Relaxed structures: LaYCo2

Films of LaYCo2 with (010) faces were cut to different thicknesses. Each has the bulk's composition, and bare surfaces. Indices refer to the conventional cell of the ordered crystal (Amm2). The in-plane lattice was held at the bulk's, and all atoms relaxed.

The (010) surface of LaYCo2 (Amm2), 4.0 Å film, spin-polarized, relaxed in r2SCAN:
8
Lattice="3.8885 0 0 0 10.6702 0 0 0 14.9971" pbc="T T F"
Y 1.944 8.704 6.11
La 0 4.988 6.338
Co 1.944 1.077 7.018
Co 0 2.177 7.411
Co 0 7.512 7.586
Co 1.944 6.412 7.979
La 0 10.323 8.659
Y 1.944 3.369 8.887

The (010) surface of LaYCo2 (Amm2), 4.0 Å film, spin-polarized, relaxed in PBEsol:
8
Lattice="3.8596 0 0 0 10.4541 0 0 0 14.9971" pbc="T T F"
La 0 5.025 6.169
Y 1.929 8.58 6.338
Co 1.929 0.93 7.223
Co 0 2.068 7.242
Co 1.929 6.157 7.775
Co 0 7.295 7.755
Y 1.929 3.353 8.659
La 0 10.252 8.828

The (010) surface of LaYCo2 (Amm2), 6.0 Å film, relaxed in r2SCAN:
12
Lattice="3.8885 0 0 0 10.6702 0 0 0 16.9942" pbc="T T F"
La 3.888 4.775 6.115
Co 1.944 1.407 6.518
Co 3.888 2.623 6.475
Y 1.944 8.179 6.809
La 3.888 0.33 8.497
Y 1.944 3.186 8.497
Co 1.944 6.024 8.497
Co 3.888 7.328 8.497
Y 1.944 8.179 10.185
Co 1.944 1.407 10.476
Co 3.888 2.623 10.52
La 3.888 4.775 10.88

The (010) surface of LaYCo2 (Amm2), 6.0 Å film, relaxed in PBEsol:
12
Lattice="3.8596 0 0 0 10.4541 0 0 0 16.9942" pbc="T T F"
La 3.859 4.735 6.229
Co 3.859 2.547 6.503
Co 1.929 1.261 6.586
Y 1.929 8.103 6.824
La 3.859 0.293 8.497
Y 1.929 3.092 8.497
Co 1.929 5.896 8.497
Co 3.859 7.234 8.497
Y 1.929 8.103 10.17
Co 1.929 1.261 10.408
Co 3.859 2.547 10.491
La 3.859 4.735 10.765

The (010) surface of LaYCo2 (Amm2), 8.0 Å film, relaxed in r2SCAN:
16
Lattice="3.8885 0 0 0 10.6702 0 0 0 18.9913" pbc="T T F"
La 3.888 4.769 6.299
Y 1.944 8.293 6.443
Co 1.944 1.37 6.759
Co 3.888 2.58 6.817
Co 3.888 7.321 8.051
Co 1.944 6.243 8.176
La 3.888 0.201 8.381
Y 1.944 3.113 8.834
Y 1.944 8.448 10.157
La 3.888 5.536 10.611
Co 1.944 0.908 10.816
Co 3.888 1.985 10.94
Co 1.944 6.705 12.232
Co 3.888 7.916 12.174
Y 1.944 2.958 12.548
La 3.888 10.105 12.693

The (010) surface of LaYCo2 (Amm2), 8.0 Å film, relaxed in PBEsol:
16
Lattice="3.8596 0 0 0 10.4541 0 0 0 18.9913" pbc="T T F"
La 3.859 4.71 6.413
Y 1.929 8.264 6.502
Co 1.929 1.217 6.873
Co 3.859 2.475 6.867
Co 3.859 7.279 8.035
Co 1.929 6.076 8.202
La 3.859 0.153 8.504
Y 1.929 3.03 8.86
Y 1.929 8.257 10.131
La 3.859 5.38 10.487
Co 1.929 0.849 10.789
Co 3.859 2.052 10.956
Co 1.929 6.444 12.119
Co 3.859 7.702 12.124
Y 1.929 3.037 12.49
La 3.859 9.937 12.579

The (010) surface of LaYCo2 (Amm2), 10.0 Å film, relaxed in r2SCAN:
20
Lattice="3.8885 0 0 0 10.6702 0 0 0 20.9884" pbc="T T F"
La 3.888 4.851 6.26
Co 1.944 1.477 6.499
Y 1.944 8.201 6.541
Co 3.888 2.675 6.608
La 3.888 0.132 8.19
Co 3.888 7.444 8.274
Co 1.944 6.31 8.416
Y 1.944 3.026 8.628
Co 1.944 0.814 10.494
Co 3.888 1.753 10.494
La 3.888 5.443 10.494
Y 1.944 8.485 10.494
Y 1.944 3.026 12.36
Co 1.944 6.31 12.573
Co 3.888 7.444 12.715
La 3.888 0.132 12.799
Co 3.888 2.675 14.381
Y 1.944 8.201 14.447
Co 1.944 1.477 14.49
La 3.888 4.851 14.728

The (010) surface of LaYCo2 (Amm2), 10.0 Å film, relaxed in PBEsol:
20
Lattice="3.8596 0 0 0 10.4541 0 0 0 20.9884" pbc="T T F"
La 3.859 4.778 6.381
Co 1.929 1.29 6.645
Co 3.859 2.569 6.652
Y 1.929 8.14 6.666
La 3.859 0.127 8.342
Co 3.859 7.353 8.319
Co 1.929 6.083 8.44
Y 1.929 3.005 8.649
Co 1.929 0.81 10.494
Co 3.859 1.943 10.494
La 3.859 5.29 10.494
Y 1.929 8.279 10.494
Y 1.929 3.005 12.34
Co 1.929 6.083 12.548
La 3.859 0.127 12.647
Co 3.859 7.353 12.669
Co 1.929 1.29 14.343
Co 3.859 2.569 14.337
Y 1.929 8.14 14.323
La 3.859 4.778 14.608
